Crystal record: FeZnO2 (P-6m2)

This crystal was built from MnZnTe2 (Amm2; itself made from ZnTe by substitution) by replacing Te by O, then replacing Mn by Fe.

Method
We optimised the atoms and lattice with plane-wave PBEsol in VASP, keeping the symmetry. For comparison we relaxed it with the machine-learned potential MACE-MPA-0 and LDA (GPAW).

Computing times, on virtual CPUs of a shared server
Method | k-points | One run
PBEsol (VASP) | 8×11×11 | not given
LDA (GPAW) | 8×11×11 | 87 s on 4 CPUs
r2SCAN (VASP) | 8×11×11 | not given
MACE-MPA-0 | n/a | under 1 s on 1 CPU
One run is the wall time to compute the 4-atom cell from scratch, at fixed geometry with those k-points, plus any analysis of its bands, orbitals and charges, which differs between methods.

The density of states is a broadened average over interpolated bands, and can be 20% or more from the value at the Fermi level itself. PBEsol often misses the gap of magnetic compounds like this one. Bulk FeZnO2 was computed with parallel spins. At its relaxed geometry under PBEsol, one antiparallel start ends about 70 meV per magnetic atom lower, so the moment, gap and stability given are not the ground state's.

Properties
Property | Method and value
Formation energy (eV/atom) | PBEsol gives −1.084, LDA gives −1.222
Spin moment per atom (μB) | PBEsol gives 1.01, LDA gives 1.00
Volume per atom (Å³) | PBEsol gives 11.39, MACE-MPA-0 gives 12.24, LDA gives 10.91
Bulk modulus (GPa) | MACE-MPA-0 gives 123
Density of states at E_F (states/eV per atom) | PBEsol gives 0.73, LDA gives 0.69
Highest phonon at Γ (cm⁻¹) | MACE-MPA-0 gives 375

It has no band gap in PBEsol, and the states at the Fermi level are mainly Fe d. Local-orbital vdW-DF-cx in the program SIESTA disagrees on the bulk modulus, giving 162 GPa.

Experiment
A sample of this composition has been made, with a cell that fits Fm-3m (Baranov et al., 2011).

Stability
At 0 K, local-orbital vdW-DF-cx in the program SIESTA finds no imaginary vibration at the zone centre.

Structure
The crystal is hexagonal (P-6m2). Its primitive cell in POSCAR format:
FeZnO2
1.0
4.4715 0 0
0 1.7152 2.9709
0 -1.7152 2.9709
Fe Zn O
1 1 2
Direct
0.5 0.6667 0.6667
0 0.3333 0.3333
0.5 0.3333 0.3333
0 0.6667 0.6667